Relaxed structures: MoB2

One point defect at a time was put into MoB2: B vacancy (site 1 of 3); B vacancy (site 3 of 3). The perfect cell has 48 atoms. Its lattice was held, and the atoms relaxed.

A neutral B vacancy (site 1 of 3) in MoB2 (P63/mmc), 48-atom cell, relaxed in PBE (VASP):
{"group": "P3m1", "cell": {"a": 6.041, "c": 13.973}, "sites": [["B", "1a", 0, 0, 0.7448], ["B", "1a", 0, 0, 0.9776], ["B", "1b", "1/3", "2/3", 0.2497], ["B", "1b", "1/3", "2/3", 0.7469], ["B", "1c", "2/3", "1/3", 0.0224], ["B", "1c", "2/3", "1/3", 0.2492], ["B", "1c", "2/3", "1/3", 0.4768], ["B", "3d", 0.0006, 0.5003, 0.9776], ["B", "3d", 0.1663, 0.3327, 0.2507], ["B", "3d", 0.1665, 0.333, 0.0224], ["B", "3d", 0.1729, 0.3458, 0.4772], ["B", "3d", 0.3324, 0.1662, 0.2515], ["B", "3d", 0.3331, 0.1665, 0.7487], ["B", "3d", 0.5003, 0.0005, 0.7511], ["B", "3d", 0.501, 0.0021, 0.5228], ["Mo", "1a", 0, 0, 0.1371], ["Mo", "1a", 0, 0, 0.3652], ["Mo", "1c", "2/3", "1/3", 0.6353], ["Mo", "1c", "2/3", "1/3", 0.8635], ["Mo", "3d", 0.0002, 0.5001, 0.1366], ["Mo", "3d", 0.0017, 0.5008, 0.3638], ["Mo", "3d", 0.1665, 0.333, 0.8634], ["Mo", "3d", 0.1717, 0.3433, 0.6372]]}

A neutral B vacancy (site 3 of 3) in MoB2 (P63/mmc), 48-atom cell, relaxed in PBE (VASP):
{"group": "P-6m2", "cell": {"a": 6.041, "c": 13.973}, "sites": [["B", "1d", "1/3", "2/3", 0.5], ["B", "1e", "2/3", "1/3", 0], ["B", "1f", "2/3", "1/3", 0.5], ["B", "2g", 0, 0, 0.2252], ["B", "2h", "1/3", "2/3", 0.2716], ["B", "3j", 0.0021, 0.501, 0], ["B", "3j", 0.1603, 0.3206, 0], ["B", "3k", 0.1667, 0.3334, 0.5], ["B", "3k", 0.3331, 0.1665, 0.5], ["B", "6n", 0.3326, 0.1663, 0.2711], ["B", "6n", 0.5001, 0.0001, 0.2264], ["Mo", "2g", 0, 0, 0.386], ["Mo", "2h", "1/3", "2/3", 0.1129], ["Mo", "6n", 0.0002, 0.5001, 0.386], ["Mo", "6n", 0.3303, 0.1651, 0.1117]]}
